Relaxed structures: CaAl2Se4

In CaAl2Se4, every Ca atom was replaced by Mg, Sr or Ba. Each began in the structure of CaAl2Se4, and the atoms and the lattice relaxed within its symmetry.

CaAl2Se4 (I422), relaxed in PBEsol (VASP):
{"group": "I422", "cell": {"a": 7.452, "c": 6.141}, "sites": [["Al", "4c", 0, 0.5, 0], ["Ca", "2a", 0, 0, 0], ["Se", "8j", 0.1755, 0.3245, 0.75]]}

MgAl2Se4 (I422), unstable to distortion according to a learned potential, relaxed in PBEsol (VASP):
{"group": "I422", "cell": {"a": 7.219, "c": 6.135}, "sites": [["Al", "4c", 0, 0.5, 0], ["Mg", "2a", 0, 0, 0], ["Se", "8j", 0.1812, 0.3188, 0.75]]}

SrAl2Se4 (I422), relaxed in PBEsol (VASP):
{"group": "I422", "cell": {"a": 7.692, "c": 6.148}, "sites": [["Al", "4c", 0, 0.5, 0], ["Se", "8j", 0.1701, 0.3299, 0.75], ["Sr", "2a", 0, 0, 0]]}

BaAl2Se4 (I422), relaxed in PBEsol (VASP):
{"group": "I422", "cell": {"a": 7.968, "c": 6.152}, "sites": [["Al", "4c", 0, 0.5, 0], ["Ba", "2a", 0, 0, 0], ["Se", "8j", 0.1642, 0.3358, 0.75]]}

SrAl2Se4 (I422), held on the lattice of CaAl2Se4, relaxed in r2SCAN (VASP):
{"group": "I422", "cell": {"a": 7.591, "c": 6.169}, "sites": [["Al", "4c", 0, 0.5, 0], ["Se", "8j", 0.1696, 0.3304, 0.75], ["Sr", "2a", 0, 0, 0]]}

SrAl2Se4 (I422), held on the lattice of CaAl2Se4, relaxed in PBEsol (VASP):
{"group": "I422", "cell": {"a": 7.452, "c": 6.141}, "sites": [["Al", "4c", 0, 0.5, 0], ["Se", "8j", 0.1745, 0.3255, 0.75], ["Sr", "2a", 0, 0, 0]]}
